Computed properties of Sb2Al2P3As (Amm2)

Sb2Al2P3As was modelled from Ga2Al2P3As (Amm2; itself made from GaAlP2 by substitution) by replacing Ga by Sb.

We optimised the atoms and lattice with plane-wave PBE in our DFT code, keeping the symmetry. For comparison we relaxed it with the machine-learned potential PET-OMat-S.

Computing times, on virtual CPUs of a shared Intel Xeon (Granite Rapids) server
Method | k-points | One run
PBE (our DFT code) | 10×6×6 | 2.5 min on 2 CPUs
LAK (VASP) | 10×6×6 | not given
HSE03 (our DFT code) | 6×4×4 | 3 min on 8 CPUs
PET-OMat-S | n/a | under 1 s on 1 CPU
One run is the wall time to compute the 8-atom cell from scratch, at fixed geometry with those k-points, plus any analysis of its bands, orbitals and charges, which differs between methods.

A machine-learned potential finds that this structure, once disturbed, distorts and gains at least 127 meV per atom. The density of states is a broadened average over interpolated bands, and can be 20% or more from the value at the Fermi level itself. The formation energy's elemental references include orthorhombic P.

data_Sb2Al2P3As
_symmetry_space_group_name_H-M 'Amm2'
_symmetry_Int_Tables_number 38
_cell_length_a 4.083
_cell_length_b 7.985
_cell_length_c 12.549
_cell_angle_alpha 90
_cell_angle_beta 90
_cell_angle_gamma 90
loop_
_atom_site_label
_atom_site_fract_x
_atom_site_fract_y
_atom_site_fract_z
Al1 0.5 0 0.5133
Al2 0.5 0 0.9795
P1 0.5 0.2387 0.392
P2 0 0 0.07
Sb1 0 0.1931 0.2592
As1 0 0 0.6348

Method | Formation energy (eV/atom) | Volume per atom (Å³) | Density of states at E_F (states/eV per atom)
PBE | −0.005 | 25.57 | 0.37
PET-OMat-S | 0.003 | 25.43 | n/a

It has no band gap in PBE.

At 0 K, PET-OMat-S finds a vibration that is very soft or unstable.